MgSnCSe (Aem2)

MgSnCSe was derived from ZnSnCSe (I212121; itself made from CdSnP2 by substitution) by replacing Zn by Mg, then rearranging the Mg and Sn atoms into a pattern of space group Aem2.

VASP relaxed the cell in r2SCAN, with PBE PAW potentials (C, Mg, Se, Sn_d), a 520 eV cutoff, Gaussian smearing of 0.02 eV. A copy was also relaxed with PBEsol (VASP) and the machine-learned potential MACE-MPA-0.

Computing times, on virtual CPUs of a shared Intel Xeon server
Method | k-points | One run
r2SCAN (VASP) | 4×4×3 | 3.4 min on 4 CPUs
PBEsol (VASP) | 4×4×3 | 4.1 min on 1 CPU
SCAN (VASP) | 4×4×3 | 7.9 min on 2 CPUs
MACE-MPA-0 | n/a | under 1 s on 1 CPU
One run is the wall time to compute the 16-atom cell from scratch, at fixed geometry with those k-points, plus any analysis of its bands, orbitals and charges, which differs between methods.

The formation energy's elemental references include diamond-cubic C.

data_MgSnCSe
_symmetry_space_group_name_H-M 'Aem2'
_symmetry_Int_Tables_number 39
_cell_length_a 7.635
_cell_length_b 7.569
_cell_length_c 11.576
_cell_angle_alpha 90
_cell_angle_beta 90
_cell_angle_gamma 90
loop_
_atom_site_label
_atom_site_fract_x
_atom_site_fract_y
_atom_site_fract_z
C1 0.003 0.25 0.6218
C2 0.4991 0.25 0.1223
Mg1 0.2402 0.25 0.2162
Mg2 0 0 0.0337
Sn1 0.5 0 0.0223
Se1 0.2458 0.0006 0.3726
Sn2 0.2385 0.25 0.7068

Mg has 2 C at 2.15 to 2.26 and 2 Se at 2.62 to 2.65 Å; Sn has 2 C at 2.05 to 2.23 and 2 Se at 2.60 to 2.70 Å.

At 0 K, MACE-MPA-0 finds no imaginary vibration in a supercell of 64 atoms. In r2SCAN another ordering, of space group Pmm2, lies 59 meV/atom lower.

Band gap (eV): r2SCAN gives 0.07, PBEsol gives 0.00
Formation energy (eV/atom): r2SCAN gives 0.031, PBEsol gives 0.151, MACE-MPA-0 gives 0.056
Volume per atom (Å³): r2SCAN gives 20.91, PBEsol gives 20.77, MACE-MPA-0 gives 20.73
Bulk modulus (GPa): MACE-MPA-0 gives 69

The r2SCAN gap is so narrow that the bands may be crossed or inverted.